Relaxed structures: SrCaC2O6

One point defect at a time was put into SrCaC2O6: O vacancy (site 1 of 4); Ca vacancy. The perfect cell has 40 atoms. Its lattice was held, and the atoms relaxed.

SrCaC2O6 (Pmc21), relaxed in PBE (Quantum ESPRESSO):
{"group": "Pmc2_1", "cell": {"a": 5.313, "b": 6.468, "c": 7.428}, "sites": [["C", "2a", 0, 0.0351, 0.5754], ["C", "2b", 0.5, 0.4138, 0.8396], ["Ca", "2a", 0, 0.4776, 0.5519], ["O", "2a", 0, 0.1533, 0.1324], ["O", "2b", 0.5, 0.2422, 0.9227], ["O", "4c", 0.2105, 0.1344, 0.5509], ["O", "4c", 0.2897, 0.4915, 0.2986], ["Sr", "2b", 0.5, 0.1115, 0.2528]]}

SrCaC2O6 (Pmc21), relaxed in WC (SIESTA):
{"group": "Pmc2_1", "cell": {"a": 5.215, "b": 6.352, "c": 7.367}, "sites": [["C", "2a", 0, 0.415, 0.8375], ["C", "2b", 0.5, 0.0416, 0.5775], ["Ca", "2b", 0.5, 0.4856, 0.5463], ["O", "2a", 0, 0.2433, 0.929], ["O", "2b", 0.5, 0.1498, 0.1402], ["O", "4c", 0.2149, 0.4898, 0.2931], ["O", "4c", 0.2838, 0.1423, 0.551], ["Sr", "2a", 0, 0.11, 0.2551]]}

A neutral O vacancy (site 1 of 4) in SrCaC2O6 (Pmc21), 40-atom cell, relaxed in PBE (Quantum ESPRESSO):
39
Lattice="-5.313 6.4678 0 -5.313 -6.4678 0 5.313 0 7.4278" pbc="T T T"
Ca -2.549 -3.074 0.398
O -6.824 -0.84 0.397
O -3.739 -0.844 0.352
O -1.505 -0.841 0.376
Ca -2.684 3.432 0.434
O -9.058 -0.807 0.468
C -2.629 -0.199 0.546
C -7.926 -0.176 0.593
O -2.631 1.019 0.974
O -7.892 1.056 0.981
Sr -5.267 0.736 1.842
Sr -0.004 0.759 1.867
O -4.117 -3.247 2.228
O -4.305 3.236 2.209
O -1.047 3.202 2.237
C -5.592 3.499 2.377
C -5.242 -2.641 2.527
O -5.246 -1.52 3.123
O -0.577 -2.068 3.252
O -1.527 0.821 4.045
O 1.495 0.809 3.998
Ca -2.538 -3.287 4.13
O -6.892 0.907 4.087
O -3.764 0.912 4.074
Ca -2.686 3.101 4.083
C 2.633 0.22 4.21
C -2.666 0.249 4.303
O -2.648 5.457 4.607
O -2.713 -0.92 4.846
Sr -0.01 -0.756 5.581
Sr -5.304 -0.701 5.582
O -1.081 3.297 5.894
O 1.156 3.307 5.925
O 1.147 -3.159 5.977
O -1.091 -3.176 6.051
C 0.037 2.681 6.198
C 0.041 -3.788 6.293
O 0.033 1.556 6.787
O 0.069 -4.924 6.858

A neutral O vacancy (site 1 of 4) in SrCaC2O6 (Pmc21), 40-atom cell, relaxed in WC (SIESTA):
39
Lattice="-5.2146 6.3525 0 -5.2146 -6.3525 0 5.2146 0 7.367" pbc="T T T"
Ca -2.508 -3.076 0.361
O -8.918 -0.852 0.426
O -6.666 -0.881 0.391
O -3.71 -0.882 0.358
O -1.459 -0.878 0.356
Ca -2.637 3.31 0.385
C -7.78 -0.224 0.594
C -2.589 -0.24 0.555
O -7.755 0.998 1.046
O -2.586 0.974 1.028
Sr -5.177 0.711 1.864
Sr -0.003 0.694 1.882
O -4.028 -3.226 2.158
O -1.064 3.127 2.179
O -4.229 3.175 2.166
C -5.514 3.483 2.356
C -5.15 -2.617 2.488
O -5.137 -1.516 3.144
O -0.535 -1.892 3.191
Ca -2.492 -3.186 4.034
O -6.708 0.928 4.044
O -3.727 0.921 4.048
O -1.472 0.871 4.039
O 1.463 0.884 4.001
Ca -2.637 3.077 4.006
C 2.598 0.266 4.194
C -2.611 0.277 4.292
O -2.606 5.383 4.611
O -2.639 -0.894 4.857
Sr -5.206 -0.688 5.554
Sr -0.001 -0.725 5.551
O -1.089 3.25 5.805
O 1.157 3.252 5.83
O -1.095 -3.118 5.938
O 1.152 -3.097 5.885
C 0.032 2.643 6.138
C 0.041 -3.719 6.222
O 0.022 1.548 6.807
O 0.069 -4.831 6.857

A neutral Ca vacancy in SrCaC2O6 (Pmc21), 40-atom cell, relaxed in PBE (Quantum ESPRESSO):
39
Lattice="-5.313 6.4678 0 -5.313 -6.4678 0 5.313 0 7.4278" pbc="T T T"
O -3.772 -0.785 0.325
O -1.541 -0.785 0.325
Ca -2.657 -3.006 0.431
Ca -2.657 3.445 0.406
O -9.086 -0.825 0.482
O -6.853 -0.825 0.482
C -2.657 -0.146 0.501
C -7.97 -0.169 0.599
O -7.97 1.076 0.899
O -2.657 1.072 0.929
O -4.357 -3.288 1.919
Sr -5.284 0.752 1.874
Sr -0.029 0.752 1.874
O -6.269 3.18 1.919
O -4.104 3.292 2.342
O -1.209 3.292 2.342
C -5.328 -2.648 2.452
C -5.298 3.82 2.452
O -5.159 -1.558 3.088
O -0.154 -1.558 3.088
O -6.85 0.626 3.937
O 1.537 0.626 3.937
O -3.776 0.864 4.024
O -1.537 0.864 4.024
C 2.657 0.059 4.194
Ca -2.657 3.035 4.153
C -2.657 0.28 4.361
O -2.657 5.365 4.773
O -2.657 -0.775 5.068
Sr -5.217 -0.796 5.588
Sr -0.096 -0.796 5.588
O 1.171 -3.247 5.96
O -1.171 3.221 5.96
O -1.032 -3.147 6.196
O 1.032 3.321 6.196
C 0.046 -3.826 6.302
C -0.046 2.642 6.302
O 0.058 -5.013 6.767
O -0.057 1.455 6.767

A neutral Ca vacancy in SrCaC2O6 (Pmc21), 40-atom cell, relaxed in WC (SIESTA):
39
Lattice="-5.2146 6.3525 0 -5.2146 -6.3525 0 5.2146 0 7.367" pbc="T T T"
O -3.733 -0.83 0.334
O -1.482 -0.83 0.334
Ca -2.607 3.331 0.322
Ca -2.607 -3.013 0.388
O -8.949 -0.875 0.449
O -6.695 -0.875 0.449
C -2.607 -0.191 0.515
C -7.822 -0.224 0.593
O -7.822 1.016 0.965
O -2.607 1.03 0.963
Sr -5.198 0.735 1.874
Sr -0.017 0.735 1.874
O -4.196 -3.218 1.971
O -6.233 3.134 1.971
O -4.026 3.177 2.229
O -1.188 3.177 2.229
C -5.228 -2.607 2.431
C -5.201 3.746 2.431
O -5.145 -1.513 3.1
O -0.069 -1.513 3.1
O -6.693 0.705 3.95
O 1.479 0.705 3.95
O -3.735 0.891 4.013
O -1.48 0.891 4.013
Ca -2.607 3.035 4.059
C 2.607 0.134 4.204
C -2.607 0.303 4.354
O -2.607 5.314 4.794
O -2.607 -0.759 5.071
Sr -5.141 -0.763 5.558
Sr -0.073 -0.763 5.558
O 1.166 -3.151 5.867
O -1.166 3.201 5.867
O -1.063 -3.117 6
O 1.063 3.236 6
C 0.038 -3.746 6.211
C -0.038 2.607 6.211
O 0.078 -4.897 6.786
O -0.078 1.455 6.786
